Orthorhombic Al4NP2As from first principles

Al4NP2As was modelled from In4NP2As (Amm2; itself made from InP by substitution) by replacing In by Al.

Method
Structure relaxed by r2SCAN in our DFT code. Relaxed separately: PBEsol (our DFT code) and the machine-learned potential PET-OMAD-S.

Computing times, on virtual CPUs of a shared AMD EPYC server
Method | k-points | One run
r2SCAN (our DFT code) | 9×5×5 | 54 s on 1 CPU
r2SCAN (VASP) | 9×5×5 | not given
PBEsol (our DFT code) | 9×5×5 | 33 s on 1 CPU
v2-sregTM (VASP) | 9×5×5 | not given
rSCAN (VASP) | 9×5×5 | not given
HSE06 (our DFT code) | 9×5×5 | 1.9 min on 2 CPUs
PBE0 (our DFT code) | 5×3×3 | 52 s on 1 CPU
PET-OMAD-S | n/a | under 1 s on 1 CPU
One run is the wall time to compute the 8-atom cell from scratch, at fixed geometry with those k-points, plus any analysis of its bands, orbitals and charges, which differs between methods.

The formation energy's elemental references include orthorhombic P. The hardness isn't simulated, but is estimated as 0.151 times the shear modulus, by Teter's empirical rule. In tests on known covalent crystals, that was typically within 20% of the measured hardness, and at times 50% off. It leaves out the hardening of real samples by alloying, dopants and other defects. A review of the runs doubts the band gap from HSE06 (our DFT code), as a threshold in the analysis may have set a very small gap to zero, or decided whether a gap counts as direct.

Structure
The crystal is orthorhombic (Amm2). Its primitive cell in POSCAR format:
Al4NP2As
1.0
3.7064 0 0
0 3.7332 5.2389
0 -3.7332 5.2389
N P As Al
1 2 1 4
Direct
0 0.3714 0.3714
0.5 0.8736 0.38
0.5 0.38 0.8736
0 0.8693 0.8693
0 0.4763 0.0472
0.5 0.4765 0.4765
0.5 0.0055 0.0055
0 0.0472 0.4763

Properties
Property | Method and value
Formation energy (eV/atom) | r2SCAN gives −0.666, PBEsol gives −0.522, PET-OMAD-S gives −0.533
Volume per atom (Å³) | r2SCAN gives 18.12, PBEsol gives 18.02, PET-OMAD-S gives 18.03
Bulk modulus (GPa) | PBEsol gives 91, PET-OMAD-S gives 89
Vickers hardness estimate (GPa) | PBEsol gives 6.8, PET-OMAD-S gives 6.5

It has no band gap in r2SCAN. It has none in HSE06 either. PBE0 typically makes a semiconductor's gap 0.5 eV too wide. The hybrid PBE0 in our DFT code disagrees on the band gap, giving 0.65 eV. The tight-binding model GFN1-xTB disagrees on the Vickers hardness estimate, giving 4.7 GPa.

Stability
At 0 K, r2SCAN finds no imaginary vibration at the zone centre.